Computed properties of B3P2N (Cmc21)

This crystal was built from BN (P63mc) by replacing 66.7% of the N by P in an ordered pattern.

How was it computed?
We optimised the atoms and lattice with plane-wave PBE in our DFT code, keeping the symmetry. We then ran G0W0@PBE (VASP) on the result. For comparison we relaxed it with the machine-learned potential MACE-MPA-0.

Computing times, on virtual CPUs of a shared Intel Xeon (Granite Rapids) server
Method | k-points | One run
PBE (our DFT code) | 6×6×6 | 38 s on 1 CPU
r2SCAN+D4 (our DFT code) | 6×6×6 | 39 s on 1 CPU
HSE06@PBE (GPAW) | 3×4×4 | not given
G0W0@PBE (VASP) | 3×3×3 | not given
MACE-MPA-0 | n/a | under 1 s on 1 CPU
One run is the wall time to compute the 12-atom cell from scratch, at fixed geometry with those k-points, plus any analysis of its bands, orbitals and charges, which differs between methods.

The G0W0@PBE gap is rough, as its k-mesh is coarse. The formation energy's elemental references include orthorhombic P.

Where are the atoms?
data_B3P2N
_symmetry_space_group_name_H-M 'Cmc21'
_symmetry_Int_Tables_number 36
_cell_length_a 9.015
_cell_length_b 5.178
_cell_length_c 4.944
_cell_angle_alpha 90
_cell_angle_beta 90
_cell_angle_gamma 90
loop_
_atom_site_label
_atom_site_fract_x
_atom_site_fract_y
_atom_site_fract_z
B1 0.3573 0.2983 0.0196
B2 0 0.63 0.4638
P1 0.162 0.163 0.1264
N1 0 0.6447 0.1191

What does the calculation predict?
Property | Method and value
Band gap (eV) | PBE gives 1.70, G0W0@PBE gives 2.50
Formation energy (eV/atom) | PBE gives −0.390, MACE-MPA-0 gives −0.303
Volume per atom (Å³) | PBE gives 9.62, MACE-MPA-0 gives 10.25
Mean static permittivity | PBE gives 9.3

In PBE the gap is indirect; the valence edge is mainly P p, B p and N p; the conduction edge is mainly B p and B s. The tight-binding model GFN1-xTB disagrees on the band gap, giving 3.26 eV.

What is known of its stability?
At 0 K, PBE finds no imaginary vibration at the zone centre. Its PBE energy of mixing from BN and BP in the P63mc structure is +274 meV/atom.